Relaxed structures: CdHgZn6Te8

A uniaxial stress strained CdHgZn6Te8 along [010]. Positive strain is tensile. Indices refer to the conventional cell of the ordered crystal (Cm). On the hexagonal axes of the simpler crystal in which Cd and Hg aren't told apart, [010] is of the type <11-20>. The atoms and the rest of the lattice relaxed, so that the only stress is the imposed one.

CdHgZn6Te8 (Cm), relaxed in PBEsol (VASP):
{"group": "Cm", "cell": {"a": 29.76, "b": 4.354, "c": 7.529, "beta": 104.65}, "sites": [["Cd", "2a", 0.123, 0.5, 0.9555], ["Hg", "2a", 0.1223, 0, 0.4556], ["Te", "2a", 0.0257, 0, 0.3591], ["Te", "2a", 0.0261, 0.5, 0.8592], ["Te", "2a", 0.1628, 0.5, 0.3283], ["Te", "2a", 0.1628, 0, 0.8304], ["Te", "2a", 0.2834, 0, 0.6165], ["Te", "2a", 0.2835, 0.5, 0.1166], ["Te", "2a", 0.4047, 0.5, 0.5719], ["Te", "2a", 0.4048, 0, 0.0718], ["Zn", "2a", 0.254, 0.5, 0.4208], ["Zn", "2a", 0.2541, 0, 0.9206], ["Zn", "2a", 0.3749, 0, 0.7086], ["Zn", "2a", 0.375, 0.5, 0.2086], ["Zn", "2a", 0.4964, 0.5, 0.6638], ["Zn", "2a", 0.4965, 0, 0.1628]]}

CdHgZn6Te8 (Cm), -3% uniaxial strain along [010], relaxed in r2SCAN (VASP):
{"group": "Cm", "cell": {"a": 30.164, "b": 4.255, "c": 7.678, "beta": 104.72}, "sites": [["Cd", "2a", 0.3772, 0, 0.7119], ["Hg", "2a", 0.3785, 0.5, 0.2143], ["Te", "2a", 0.0949, 0.5, 0.2548], ["Te", "2a", 0.0949, 0, 0.7549], ["Te", "2a", 0.2161, 0, 0.5544], ["Te", "2a", 0.2161, 0.5, 0.0541], ["Te", "2a", 0.3366, 0.5, 0.4988], ["Te", "2a", 0.3367, 0, 0.9982], ["Te", "2a", 0.4736, 0, 0.8129], ["Te", "2a", 0.4744, 0.5, 0.314], ["Zn", "2a", 0.0039, 0.5, 0.171], ["Zn", "2a", 0.004, 0, 0.6731], ["Zn", "2a", 0.1253, 0, 0.4559], ["Zn", "2a", 0.1253, 0.5, 0.9559], ["Zn", "2a", 0.246, 0.5, 0.4124], ["Zn", "2a", 0.2463, 0, 0.9134]]}

CdHgZn6Te8 (Cm), -3% uniaxial strain along [010], relaxed in PBEsol (VASP):
{"group": "Cm", "cell": {"a": 29.927, "b": 4.223, "c": 7.619, "beta": 104.74}, "sites": [["Cd", "2a", 0.1227, 0.5, 0.2907], ["Hg", "2a", 0.1217, 0, 0.7889], ["Te", "2a", 0.0258, 0, 0.6861], ["Te", "2a", 0.0264, 0.5, 0.1869], ["Te", "2a", 0.1632, 0.5, 0.0047], ["Te", "2a", 0.1633, 0, 0.5032], ["Te", "2a", 0.2838, 0, 0.9451], ["Te", "2a", 0.2838, 0.5, 0.445], ["Te", "2a", 0.4051, 0.5, 0.2436], ["Te", "2a", 0.4051, 0, 0.7437], ["Zn", "2a", 0.2537, 0.5, 0.0861], ["Zn", "2a", 0.2538, 0, 0.5866], ["Zn", "2a", 0.3747, 0, 0.0419], ["Zn", "2a", 0.3747, 0.5, 0.542], ["Zn", "2a", 0.496, 0.5, 0.327], ["Zn", "2a", 0.4961, 0, 0.8284]]}

CdHgZn6Te8 (Cm), -1.5% uniaxial strain along [010], relaxed in r2SCAN (VASP):
{"group": "Cm", "cell": {"a": 30.089, "b": 4.32, "c": 7.633, "beta": 104.68}, "sites": [["Cd", "2a", 0.1229, 0.5, 0.2877], ["Hg", "2a", 0.1219, 0, 0.7857], ["Te", "2a", 0.0256, 0, 0.6894], ["Te", "2a", 0.0261, 0.5, 0.1901], ["Te", "2a", 0.1631, 0.5, 0.9981], ["Te", "2a", 0.1632, 0, 0.4968], ["Te", "2a", 0.2837, 0, 0.9484], ["Te", "2a", 0.2837, 0.5, 0.4483], ["Te", "2a", 0.405, 0.5, 0.2422], ["Te", "2a", 0.405, 0, 0.7423], ["Zn", "2a", 0.2538, 0.5, 0.0874], ["Zn", "2a", 0.254, 0, 0.5879], ["Zn", "2a", 0.3748, 0, 0.0437], ["Zn", "2a", 0.3749, 0.5, 0.5437], ["Zn", "2a", 0.4961, 0.5, 0.3286], ["Zn", "2a", 0.4962, 0, 0.8297]]}

CdHgZn6Te8 (Cm), -1.5% uniaxial strain along [010], relaxed in PBEsol (VASP):
{"group": "Cm", "cell": {"a": 29.845, "b": 4.288, "c": 7.574, "beta": 104.7}, "sites": [["Cd", "2a", 0.1228, 0.5, 0.2908], ["Hg", "2a", 0.122, 0, 0.7892], ["Te", "2a", 0.0257, 0, 0.689], ["Te", "2a", 0.0262, 0.5, 0.1898], ["Te", "2a", 0.163, 0.5, 0.0012], ["Te", "2a", 0.1631, 0, 0.4994], ["Te", "2a", 0.2836, 0, 0.9476], ["Te", "2a", 0.2836, 0.5, 0.4476], ["Te", "2a", 0.4049, 0.5, 0.2407], ["Te", "2a", 0.405, 0, 0.7408], ["Zn", "2a", 0.2539, 0.5, 0.0866], ["Zn", "2a", 0.254, 0, 0.587], ["Zn", "2a", 0.3748, 0, 0.0417], ["Zn", "2a", 0.3749, 0.5, 0.5418], ["Zn", "2a", 0.4962, 0.5, 0.3278], ["Zn", "2a", 0.4963, 0, 0.8291]]}

CdHgZn6Te8 (Cm), +1.5% uniaxial strain along [010], relaxed in r2SCAN (VASP):
{"group": "Cm", "cell": {"a": 29.928, "b": 4.452, "c": 7.541, "beta": 104.58}, "sites": [["Cd", "2a", 0.1233, 0.5, 0.29], ["Hg", "2a", 0.1225, 0, 0.7886], ["Te", "2a", 0.0255, 0, 0.695], ["Te", "2a", 0.026, 0.5, 0.1957], ["Te", "2a", 0.1627, 0.5, 0.9928], ["Te", "2a", 0.1628, 0, 0.4912], ["Te", "2a", 0.2833, 0, 0.9539], ["Te", "2a", 0.2834, 0.5, 0.454], ["Te", "2a", 0.4047, 0.5, 0.2344], ["Te", "2a", 0.4047, 0, 0.7346], ["Zn", "2a", 0.254, 0.5, 0.089], ["Zn", "2a", 0.254, 0, 0.5893], ["Zn", "2a", 0.375, 0, 0.0405], ["Zn", "2a", 0.375, 0.5, 0.5404], ["Zn", "2a", 0.4965, 0.5, 0.3299], ["Zn", "2a", 0.4965, 0, 0.8309]]}

CdHgZn6Te8 (Cm), +1.5% uniaxial strain along [010], relaxed in PBEsol (VASP):
{"group": "Cm", "cell": {"a": 29.671, "b": 4.419, "c": 7.482, "beta": 104.6}, "sites": [["Cd", "2a", 0.1232, 0.5, 0.2903], ["Hg", "2a", 0.1226, 0, 0.7888], ["Te", "2a", 0.0256, 0, 0.6955], ["Te", "2a", 0.0259, 0.5, 0.1963], ["Te", "2a", 0.1625, 0.5, 0.9931], ["Te", "2a", 0.1626, 0, 0.491], ["Te", "2a", 0.2832, 0, 0.9533], ["Te", "2a", 0.2833, 0.5, 0.4534], ["Te", "2a", 0.4046, 0.5, 0.2342], ["Te", "2a", 0.4047, 0, 0.7345], ["Zn", "2a", 0.2541, 0.5, 0.0882], ["Zn", "2a", 0.2542, 0, 0.5884], ["Zn", "2a", 0.3751, 0, 0.0406], ["Zn", "2a", 0.3751, 0.5, 0.5407], ["Zn", "2a", 0.4965, 0.5, 0.3303], ["Zn", "2a", 0.4966, 0, 0.8314]]}

CdHgZn6Te8 (Cm), +3% uniaxial strain along [010], relaxed in r2SCAN (VASP):
{"group": "Cm", "cell": {"a": 29.843, "b": 4.518, "c": 7.495, "beta": 104.54}, "sites": [["Cd", "2a", 0.1236, 0.5, 0.2895], ["Hg", "2a", 0.1228, 0, 0.7882], ["Te", "2a", 0.0254, 0, 0.6979], ["Te", "2a", 0.0259, 0.5, 0.1986], ["Te", "2a", 0.1625, 0.5, 0.9886], ["Te", "2a", 0.1626, 0, 0.4869], ["Te", "2a", 0.2831, 0, 0.9567], ["Te", "2a", 0.2832, 0.5, 0.4568], ["Te", "2a", 0.4046, 0.5, 0.2318], ["Te", "2a", 0.4046, 0, 0.732], ["Zn", "2a", 0.2541, 0.5, 0.0898], ["Zn", "2a", 0.2541, 0, 0.5901], ["Zn", "2a", 0.375, 0, 0.0402], ["Zn", "2a", 0.3751, 0.5, 0.5402], ["Zn", "2a", 0.4966, 0.5, 0.3308], ["Zn", "2a", 0.4967, 0, 0.8319]]}

CdHgZn6Te8 (Cm), +3% uniaxial strain along [010], relaxed in PBEsol (VASP):
{"group": "Cm", "cell": {"a": 29.58, "b": 4.484, "c": 7.434, "beta": 104.55}, "sites": [["Cd", "2a", 0.1234, 0.5, 0.2893], ["Hg", "2a", 0.1229, 0, 0.7877], ["Te", "2a", 0.0255, 0, 0.6991], ["Te", "2a", 0.0258, 0.5, 0.1999], ["Te", "2a", 0.1623, 0.5, 0.9884], ["Te", "2a", 0.1625, 0, 0.486], ["Te", "2a", 0.283, 0, 0.957], ["Te", "2a", 0.2832, 0.5, 0.4571], ["Te", "2a", 0.4045, 0.5, 0.2307], ["Te", "2a", 0.4046, 0, 0.7309], ["Zn", "2a", 0.2541, 0.5, 0.0899], ["Zn", "2a", 0.2542, 0, 0.5901], ["Zn", "2a", 0.3752, 0, 0.0396], ["Zn", "2a", 0.3753, 0.5, 0.5397], ["Zn", "2a", 0.4966, 0.5, 0.3319], ["Zn", "2a", 0.4968, 0, 0.8329]]}

CdHgZn6Te8 (Cm), +3% uniaxial strain along [010], other dimensions held, relaxed in r2SCAN (VASP):
{"group": "Cm", "cell": {"a": 30.012, "b": 4.518, "c": 7.587, "beta": 104.63}, "sites": [["Cd", "2a", 0.1237, 0.5, 0.291], ["Hg", "2a", 0.123, 0, 0.7898], ["Te", "2a", 0.0255, 0, 0.6961], ["Te", "2a", 0.0259, 0.5, 0.1966], ["Te", "2a", 0.1624, 0.5, 0.9919], ["Te", "2a", 0.1625, 0, 0.4903], ["Te", "2a", 0.2831, 0, 0.9548], ["Te", "2a", 0.2832, 0.5, 0.4549], ["Te", "2a", 0.4046, 0, 0.7327], ["Te", "2a", 0.4046, 0.5, 0.2326], ["Zn", "2a", 0.254, 0, 0.5897], ["Zn", "2a", 0.254, 0.5, 0.0895], ["Zn", "2a", 0.375, 0, 0.0392], ["Zn", "2a", 0.3751, 0.5, 0.5391], ["Zn", "2a", 0.4966, 0, 0.8312], ["Zn", "2a", 0.4967, 0.5, 0.3306]]}

CdHgZn6Te8 (Cm), +3% uniaxial strain along [010], other dimensions held, relaxed in PBEsol (VASP):
{"group": "Cm", "cell": {"a": 29.76, "b": 4.484, "c": 7.529, "beta": 104.65}, "sites": [["Cd", "2a", 0.1236, 0.5, 0.9569], ["Hg", "2a", 0.1231, 0, 0.4573], ["Te", "2a", 0.0256, 0, 0.354], ["Te", "2a", 0.0259, 0.5, 0.8539], ["Te", "2a", 0.1622, 0.5, 0.3332], ["Te", "2a", 0.1623, 0, 0.8355], ["Te", "2a", 0.283, 0, 0.6119], ["Te", "2a", 0.2831, 0.5, 0.1121], ["Te", "2a", 0.4045, 0.5, 0.5763], ["Te", "2a", 0.4046, 0, 0.0762], ["Zn", "2a", 0.254, 0.5, 0.4196], ["Zn", "2a", 0.2541, 0, 0.9195], ["Zn", "2a", 0.3751, 0, 0.7104], ["Zn", "2a", 0.3752, 0.5, 0.2105], ["Zn", "2a", 0.4967, 0.5, 0.6618], ["Zn", "2a", 0.4968, 0, 0.161]]}
